Crystal record: KBrCl6 (C2/m)

The starting structure is a calculated one from the Alexandria database (agm005826497).

r2SCAN: meta-GGA DFT (VASP), gave the structure
HSE06: hybrid DFT (PySCF), at the r2SCAN geometry
PBEsol: plane-wave DFT (Quantum ESPRESSO), relaxed for itself

Computing times, on virtual CPUs of a shared Intel Xeon server
Method | k-points | One run
r2SCAN (VASP) | 4×4×5 | not given
r2SCAN (GPAW) | 4×4×5 | 7.8 min on 2 CPUs
PBEsol (Quantum ESPRESSO) | 4×4×5 | not given
LAK (VASP) | 4×4×5 | not given
TASK (GPAW) | 4×4×5 | 8.7 min on 2 CPUs
revPBE0 (VASP) | 2×2×3 | not given
HSE06 (PySCF) | 2×2×3 | not given
One run is the wall time to compute the 8-atom cell from scratch, at fixed geometry with those k-points, plus any analysis of its bands, orbitals and charges, which differs between methods.

A machine-learned potential finds that this structure, once disturbed, distorts and gains at least 18 meV per atom. The HSE06 k-mesh misses a band edge, which was reached by a step of 0.36 eV along the r2SCAN bands. The formation energy's elemental references include the Br2 molecule.

data_KBrCl6
_symmetry_space_group_name_H-M 'C2/m'
_symmetry_Int_Tables_number 12
_cell_length_a 7.882
_cell_length_b 12.058
_cell_length_c 5.558
_cell_angle_alpha 90
_cell_angle_beta 107.13
_cell_angle_gamma 90
loop_
_atom_site_label
_atom_site_fract_x
_atom_site_fract_y
_atom_site_fract_z
Cl1 0.215 0 0.5744
Cl2 0.3139 0.196 0.1348
K1 0 0 0
Br1 0 0.5 0.5

Method | Band gap (eV) | Formation energy (eV/atom) | Volume per atom (Å³)
r2SCAN | 2.31 | −0.642 | 31.55
HSE06 | 3.14 | n/a | n/a
PBEsol | 1.77 | −0.610 | 30.09

In r2SCAN the gap is nearly direct; the valence edge is mainly Cl p and Br p; the conduction edge is mainly Cl p. revPBE0 typically makes a semiconductor's gap 0.6 eV too wide. The hybrid revPBE0 in the program VASP disagrees on the band gap, giving 4.13 eV.

At 0 K, the machine-learned potential PET-MAD-S 1.6 finds a vibration that is very soft or unstable.